Relaxed structures: Ba2InGa3Ge4

One point defect at a time was put into Ba2InGa3Ge4: Ga vacancy (5-fold site); Ge vacancy (site 3 of 3); In-on-Ge antisite (site 3 of 3). The perfect cell has 30 atoms. Its lattice was held, and the atoms relaxed.

A neutral Ga vacancy (5-fold site) in Ba2InGa3Ge4 (P-4m2), 30-atom cell, relaxed in r2SCAN:
29
Lattice="-4.8772 -4.8772 0 0 0 -10.0971 9.7543 -4.8772 0" pbc="T T T"
In 4.873 -9.64 -10.03
Ga 2.545 -7.323 -10.038
Ga 7.209 -7.308 -10.038
In 4.881 -4.991 -10.03
Ge -2.417 -4.895 -8.78
Ge 2.417 -4.86 -8.78
Ge 7.316 -4.877 -8.724
Ba -0.026 -7.286 -7.57
Ba 0.026 -2.468 -7.57
Ba 4.877 -7.316 -7.223
Ga 2.454 -4.908 -6.219
Ga 7.316 -4.877 -6.187
Ga -2.454 -4.846 -6.219
Ge 2.277 -7.342 -5.051
Ge 0 -4.877 -5.071
Ge 4.888 -4.723 -5.058
Ge -2.277 -2.412 -5.051
Ge 2.439 -2.439 -5.086
Ge -0.011 -0.154 -5.058
Ga -0.063 -7.275 -3.868
Ga 0.063 -2.48 -3.868
Ba 2.527 -4.981 -2.668
Ba -2.527 -4.773 -2.668
Ba 7.316 -4.877 -2.636
Ge 4.877 -7.316 -1.41
Ge 4.874 -2.493 -1.295
Ge 0.004 -2.384 -1.295
In 0 -4.877 -0.088
Ga 2.439 -2.439 -0.054

A neutral Ga vacancy (5-fold site) in Ba2InGa3Ge4 (P-4m2), 30-atom cell, relaxed in PBEsol:
29
Lattice="-4.831 -4.831 0 0 0 -9.9841 9.662 -4.831 0" pbc="T T T"
In 4.834 -9.548 -9.965
Ga 2.503 -7.249 -9.971
Ga 7.159 -7.244 -9.971
In 4.828 -4.945 -9.965
Ge -2.402 -4.857 -8.67
Ge 2.402 -4.805 -8.67
Ge 7.247 -4.831 -8.656
Ba -0.015 -2.404 -7.433
Ba 4.846 -2.427 -7.433
Ba 4.831 -7.247 -7.283
Ga 2.447 -4.868 -6.129
Ga -2.447 -4.794 -6.129
Ga 7.247 -4.831 -6.125
Ge 0 -4.831 -5.01
Ge 2.415 -2.416 -5.016
Ge 2.419 -7.275 -4.945
Ge 7.243 -7.218 -4.945
Ge 4.854 -4.834 -4.949
Ge 9.639 -4.829 -4.949
Ga -0.002 -2.409 -3.85
Ga 4.833 -2.422 -3.85
Ba 2.448 -4.866 -2.611
Ba -2.448 -4.796 -2.611
Ba 7.247 -4.831 -2.573
Ge 4.831 -7.247 -1.529
Ge 4.85 -2.463 -1.284
Ge -0.019 -2.368 -1.284
In 0 -4.831 -0.04
Ga 2.415 -2.416 -0.025

A neutral Ge vacancy (site 3 of 3) in Ba2InGa3Ge4 (P-4m2), 30-atom cell, relaxed in r2SCAN:
29
Lattice="-4.8772 -4.8772 0 0 0 -10.0971 9.7543 -4.8772 0" pbc="T T T"
Ga 2.439 -2.439 -10.087
Ge -2.448 -4.869 -8.773
Ge 2.448 -4.885 -8.773
Ge 7.316 -4.877 -8.73
Ba 4.886 -2.533 -7.52
Ba -0.009 -2.345 -7.52
Ba 4.877 -7.316 -7.377
Ga -2.396 -4.879 -6.204
Ga 2.396 -4.876 -6.204
Ga 7.316 -4.877 -6.173
Ge 0 -4.877 -5.051
Ge 2.439 -2.439 -5.054
Ge 4.897 -9.722 -5.028
Ge 2.452 -7.32 -5.029
Ge 7.302 -7.311 -5.029
Ge 4.857 -4.91 -5.028
Ga 4.871 -2.455 -3.878
Ga 0.006 -2.422 -3.878
Ga 4.877 -7.316 -3.66
Ba 7.316 -4.877 -2.666
Ba -2.41 -4.874 -2.63
Ba 2.41 -4.881 -2.63
Ge 4.855 -2.523 -1.274
Ge 0.022 -2.354 -1.274
In 4.865 -9.301 -0.209
In 4.889 -5.331 -0.209
Ga 2.468 -7.39 -0.013
Ga 7.287 -7.241 -0.013
In 0 -4.877 -0.013

A neutral Ge vacancy (site 3 of 3) in Ba2InGa3Ge4 (P-4m2), 30-atom cell, relaxed in PBEsol:
29
Lattice="-4.831 -4.831 0 0 0 -9.9841 9.662 -4.831 0" pbc="T T T"
Ga 2.415 -2.416 -9.965
Ge -2.446 -4.817 -8.693
Ge 2.446 -4.845 -8.693
Ge 7.247 -4.831 -8.662
Ba 4.846 -2.522 -7.444
Ba -0.015 -2.309 -7.444
Ba 4.831 -7.247 -7.287
Ga -2.387 -4.822 -6.139
Ga 2.387 -4.84 -6.139
Ga 7.247 -4.831 -6.107
Ge 4.85 -9.619 -4.951
Ge 2.448 -7.25 -4.952
Ge 7.214 -7.243 -4.952
Ge 4.812 -4.874 -4.951
Ge 0 -4.831 -5.01
Ge 2.415 -2.416 -5.011
Ga -0.003 -2.397 -3.832
Ga 4.834 -2.434 -3.832
Ga 4.831 -7.247 -3.501
Ba -2.358 -4.859 -2.604
Ba 2.358 -4.803 -2.604
Ba 7.247 -4.831 -2.632
Ge 4.813 -2.541 -1.247
Ge 0.018 -2.29 -1.247
In 4.83 -9.105 -0.27
In 4.832 -5.388 -0.27
Ga 2.419 -7.309 -0.01
Ga 7.243 -7.184 -0.01
In 0 -4.831 -0.017

A neutral In-on-Ge antisite (site 3 of 3) in Ba2InGa3Ge4 (P-4m2), 30-atom cell, relaxed in r2SCAN:
30
Lattice="-4.8772 -4.8772 0 0 0 -10.0971 9.7543 -4.8772 0" pbc="T T T"
Ga 2.4 -7.32 -10.061
In 0 -4.877 -10.069
In 4.885 -4.827 -10.059
Ga -2.4 -2.434 -10.061
Ga 2.439 -2.439 -10.077
In -0.008 -0.051 -10.059
Ge -2.431 -4.887 -8.745
Ge 2.431 -4.867 -8.745
Ge 7.316 -4.877 -8.733
Ba 0.001 -7.303 -7.468
Ba 4.877 -7.316 -7.507
Ba -0.001 -2.451 -7.468
Ga -2.424 -4.898 -6.181
Ga 2.424 -4.857 -6.181
Ga 7.316 -4.877 -6.19
Ge 2.443 -7.307 -5.08
Ge 4.871 -4.874 -5.082
Ge -2.443 -2.448 -5.08
Ge 0.006 -0.003 -5.082
Ge 0 -4.877 -5.032
Ge 2.439 -2.439 -5.03
Ga 4.877 -7.316 -4.013
Ga -0.018 -2.429 -3.916
Ga 4.895 -2.448 -3.916
Ba 7.316 -4.877 -2.654
Ba -2.441 -4.884 -2.622
Ba 2.441 -4.87 -2.622
In 4.877 -7.316 -1.367
Ge -0.01 -7.295 -1.324
Ge 0.01 -2.46 -1.324

A neutral In-on-Ge antisite (site 3 of 3) in Ba2InGa3Ge4 (P-4m2), 30-atom cell, relaxed in PBEsol:
30
Lattice="-4.831 -4.831 0 0 0 -9.9841 9.662 -4.831 0" pbc="T T T"
In 0 -4.831 -9.959
Ga 2.415 -2.416 -9.965
Ga 2.375 -7.251 -9.945
In 4.838 -4.782 -9.945
Ga -2.375 -2.411 -9.945
In -0.007 -0.049 -9.945
Ge -2.41 -4.836 -8.649
Ge 2.41 -4.826 -8.649
Ge 7.247 -4.831 -8.634
Ba -0.002 -7.233 -7.392
Ba 4.831 -7.247 -7.428
Ba 0.002 -2.429 -7.392
Ga -2.399 -4.851 -6.11
Ga 2.399 -4.811 -6.11
Ga 7.247 -4.831 -6.115
Ge 2.416 -7.237 -5.023
Ge 0 -4.831 -4.974
Ge 4.823 -4.826 -5.025
Ge -2.416 -2.425 -5.023
Ge 2.415 -2.416 -4.973
Ge 0.008 -0.005 -5.025
Ga 4.831 -7.247 -3.975
Ga -0.018 -2.404 -3.873
Ga 4.849 -2.427 -3.873
Ba -2.417 -4.839 -2.584
Ba 2.417 -4.823 -2.584
Ba 7.247 -4.831 -2.617
In 4.831 -7.247 -1.355
Ge -0.008 -7.228 -1.314
Ge 0.008 -2.434 -1.314
